Computed properties of PbGeSi2O8 (P3m1)

This crystal was built from SnGeSi2O8 (P3m1; itself made from SiO2 by substitution) by replacing Sn by Pb.

Method
We optimised the atoms and lattice with plane-wave r2SCAN in VASP, keeping the symmetry. We then ran the hybrid HSE06@PBE (GPAW) on the result. For comparison we relaxed it with PBE (VASP).

Computing times, on virtual CPUs of a shared server
Method | k-points | One run
r2SCAN (VASP) | 5×5×3 | not given
r2SCAN (GPAW) | 5×5×3 | 6.6 min on 4 CPUs
PBE (VASP) | 5×5×3 | not given
revTPSS (VASP) | 5×5×3 | not given
HSE06@PBE (GPAW) | 3×3×2 | 1.9 min on 4 CPUs
One run is the wall time to compute the 12-atom cell from scratch, at fixed geometry with those k-points, plus any analysis of its bands, orbitals and charges, which differs between methods.

A machine-learned potential finds that this structure, once disturbed, distorts and gains at least 125 meV per atom. Spin-orbit coupling is left out of the properties listed below, though the crystal holds Pb.

Properties
Method | Band gap (eV) | Formation energy (eV/atom) | Volume per atom (Å³) | Harmonic-mean electron mass (m_e)
r2SCAN | 1.88 | −1.968 | 21.09 | 0.702
HSE06@PBE | 3.22 | n/a | n/a | n/a
PBE | 1.09 | −1.795 | 21.63 | 0.607

In r2SCAN the gap is direct; the valence edge is mainly O p; the conduction edge is mainly Pb s and O p.

Stability
At 0 K, the machine-learned potential PET-OMat-S finds it unstable, with imaginary vibration at the zone centre (down to 183i cm⁻¹).

Structure
The crystal is trigonal (P3m1). Its primitive cell in POSCAR format:
PbGeSi2O8
1.0
5.5613 0 0
-2.7807 4.8163 0
0 0 9.4466
O Si Ge Pb
8 2 1 1
Direct
0.98 0.49 0.9658
0.5065 0.0131 0.5177
0.5065 0.4935 0.5177
0.51 0.49 0.9658
0.6667 0.3333 0.7418
0.3333 0.6667 0.2831
0.9869 0.4935 0.5177
0.51 0.02 0.9658
0.6667 0.3333 0.9125
0.6667 0.3333 0.5731
0.3333 0.6667 0.4666
0.3333 0.6667 0.0724